Tetragonal ZrTi2CuGa2 from first principles

ZrTi2CuGa2 was derived from Zr3ZnIn2 (P4/mmm) by replacing 66.7% of the Zr by Ti in an ordered pattern, then replacing Zn by Cu, then replacing In by Ga.

The DFT code relaxed the cell in r2SCAN, with the DFT code's soft PAW datasets, plane waves to 500 eV, Gaussian smearing of 0.1 eV. A copy was also relaxed with the hybrid HSE06, PBEsol and the machine-learned potential MACE-MPA-0.

Computing times, on virtual CPUs of a shared AMD EPYC server
Method | k-points | One run
r2SCAN | 7×7×7 | 78 s on 1 CPU
PBEsol | 7×7×7 | 45 s on 1 CPU
r2SCAN+D3(BJ)-ATM | 7×7×7 | 51 s on 1 CPU
HSE06 | 7×7×7 | 54 s on 12 CPUs
HISS | 7×7×7 | 50 s on 12 CPUs
MACE-MPA-0 | n/a | under 1 s on 1 CPU
PBEsol+DMFT (w2dynamics) | 8×8×8 | not given
One run is the wall time to compute the 12-atom cell from scratch, at fixed geometry with those k-points, plus any analysis of its bands, orbitals and charges, which differs between methods. DMFT's k-points and times are for primitive cells, which can have fewer atoms, and one run covers its bands and all the iterations of its loop.

HSE06 tends to make a metal's bands too wide and its moments too large, so a GGA is often nearer to measurement. The density of states is a broadened average over interpolated bands, and can be 20% or more from the value at the Fermi level itself.

Property | r2SCAN | HSE06 | PBEsol | MACE-MPA-0
Formation energy (eV/atom) | −0.378 | −0.346 | −0.387 | −0.347
Volume per atom (Å³) | 16.01 | 16.11 | 15.63 | 16.32
Bulk modulus (GPa) | n/a | n/a | 128 | 115
Density of states within 0.4 eV of E_F (states/eV per atom) | 0.75 | 0.61 | 0.78 | n/a
Shear modulus (GPa) | n/a | n/a | 59 | 50
Debye temperature from elasticity (K) | n/a | n/a | 388 | 362
Highest phonon at Γ (cm⁻¹) | 297 | n/a | 299 | 237

It has no band gap in r2SCAN. It has none in HSE06 or HISS either. Dynamical mean-field theory (PBEsol+DMFT in w2dynamics; U = 3.7 eV and J = 0.57 eV on Ti d) describes the paramagnet at 600 K. Such results depend on U and J. The paramagnet is a Fermi liquid. It has a mass enhancement of 1.2 and no large unscreened d moment.

At 0 K, r2SCAN finds no imaginary vibration at the zone centre.

The crystal is tetragonal (I4/mmm). Its primitive cell in extended XYZ format, in Å:
12
Lattice="-2.8816 2.8816 0 -2.8816 -2.8816 0 2.8816 0 11.5654" pbc="T T T"
Cu -1.441 -1.441 5.783
Cu -1.441 1.441 5.783
Ti 0 0 0
Ti -2.882 0 0
Ti 0 0 3.883
Ti -2.882 0 7.682
Zr -2.882 0 3.944
Zr 0 0 7.621
Ga -1.441 -1.441 1.909
Ga -1.441 1.441 1.909
Ga -1.441 -1.441 9.657
Ga -1.441 1.441 9.657